Relaxed structures: Pd4AuCu

In Pd4AuCu, every Pd atom was replaced by Zn or Pt. Each began in the structure of Pd4AuCu, and the atoms and the lattice relaxed within its symmetry.

Pd4AuCu (P4/mmm), relaxed in r2SCAN+rVV10:
{"group": "P4/mmm", "cell": {"a": 2.772, "c": 11.377}, "sites": [["Au", "1d", 0.5, 0.5, 0.5], ["Cu", "1a", 0, 0, 0], ["Pd", "2g", 0, 0, 0.3199], ["Pd", "2h", 0.5, 0.5, 0.1486]]}

Zn4AuCu (P4/mmm), unstable to distortion according to a learned potential, relaxed in PBEsol:
{"group": "P4/mmm", "cell": {"a": 3.141, "c": 8.414}, "sites": [["Au", "1d", 0.5, 0.5, 0.5], ["Cu", "1a", 0, 0, 0], ["Zn", "2g", 0, 0, 0.3189], ["Zn", "2h", 0.5, 0.5, 0.1543]]}

Zn4AuCu (P4/mmm), unstable to distortion according to a learned potential, relaxed in r2SCAN+rVV10:
{"group": "P4/mmm", "cell": {"a": 3.129, "c": 8.467}, "sites": [["Au", "1d", 0.5, 0.5, 0.5], ["Cu", "1a", 0, 0, 0], ["Zn", "2g", 0, 0, 0.3185], ["Zn", "2h", 0.5, 0.5, 0.1538]]}

Pt4AuCu (P4/mmm), relaxed in r2SCAN+rVV10:
{"group": "P4/mmm", "cell": {"a": 2.762, "c": 11.665}, "sites": [["Au", "1d", 0.5, 0.5, 0.5], ["Cu", "1a", 0, 0, 0], ["Pt", "2g", 0, 0, 0.3202], ["Pt", "2h", 0.5, 0.5, 0.15]]}

Zn4AuCu (P4/mmm), held on the lattice of Pd4AuCu, relaxed in r2SCAN:
{"group": "P4/mmm", "cell": {"a": 2.784, "c": 11.446}, "sites": [["Au", "1d", 0.5, 0.5, 0.5], ["Cu", "1a", 0, 0, 0], ["Zn", "2g", 0, 0, 0.3177], ["Zn", "2h", 0.5, 0.5, 0.1497]]}

Zn4AuCu (P4/mmm), held on the lattice of Pd4AuCu, relaxed in PBEsol:
{"group": "P4/mmm", "cell": {"a": 2.762, "c": 11.348}, "sites": [["Au", "1d", 0.5, 0.5, 0.5], ["Cu", "1a", 0, 0, 0], ["Zn", "2g", 0, 0, 0.3185], ["Zn", "2h", 0.5, 0.5, 0.1504]]}

Zn4AuCu (P4/mmm), held on the lattice of Pd4AuCu, relaxed in r2SCAN+rVV10:
{"group": "P4/mmm", "cell": {"a": 2.772, "c": 11.377}, "sites": [["Au", "1d", 0.5, 0.5, 0.5], ["Cu", "1a", 0, 0, 0], ["Zn", "2g", 0, 0, 0.3178], ["Zn", "2h", 0.5, 0.5, 0.1502]]}
